Computed properties of Pb5Se4Te (P-6m2)

Pb5Se4Te was modelled from Hg5Se4Te (P3m1) by replacing Hg by Pb, then rearranging the Se and Te atoms into a pattern of space group P-6m2.

Method
Structure relaxed by PBEsol in the program VASP. Also run on that structure: G0W0@r2SCAN (VASP).

Computing times, on virtual CPUs of a shared Intel Xeon server
Method | k-points | One run
PBEsol (VASP) | 4×4×1 | 5.9 min on 2 CPUs
r2SCAN (VASP) | 4×4×1 | 8.6 min on 2 CPUs
HSE06 (VASP) | 3×3×1 | 7.2 min on 16 CPUs
G0W0@r2SCAN (VASP) | 3×3×1 | 22 min on 16 CPUs
One run is the wall time to compute the 20-atom cell from scratch, at fixed geometry with those k-points, plus any analysis of its bands, orbitals and charges, which differs between methods.

The G0W0@r2SCAN k-mesh misses a band edge, which was reached by a step of 0.38 eV along the PBEsol bands. Spin-orbit coupling is left out of the properties listed below, though the crystal holds Pb and Te.

Structure
The crystal is hexagonal (P-6m2). Its primitive cell in POSCAR format:
Pb5Se4Te
1.0
0 4.5117 2.6048
0 -4.5117 2.6048
30.936 0 0
Se Te Pb
8 2 10
Direct
0 0 0.0869
0 0 0.2853
0 0 0.4838
0.3333 0.6667 0.1872
0.3333 0.6667 0.3835
0.3333 0.6667 0.7853
0 0 0.6858
0 0 0.8849
0.3333 0.6667 0.5845
0.3333 0.6667 0.9862
0 0 0.9858
0 0 0.1861
0 0 0.3846
0 0 0.5849
0 0 0.7853
0.3333 0.6667 0.0897
0.3333 0.6667 0.2853
0.3333 0.6667 0.481
0.3333 0.6667 0.688
0.3333 0.6667 0.8827

Properties
Band gap (eV): PBEsol gives 0.71, G0W0@r2SCAN gives 1.21
Formation energy (eV/atom): PBEsol gives −0.361
Volume per atom (Å³): PBEsol gives 36.36

In PBEsol the gap is direct; the valence edge is mainly Te p and Pb s; the conduction edge is mainly Pb p. The tight-binding model GFN1-xTB disagrees on the volume per atom, giving 33.66 Å³.

Stability
At 0 K, the machine-learned potential PET-OMat-S finds it unstable, with imaginary vibration at the zone centre (down to 27i cm⁻¹). In PBEsol another ordering, of space group P-3m1, lies 3 meV/atom lower.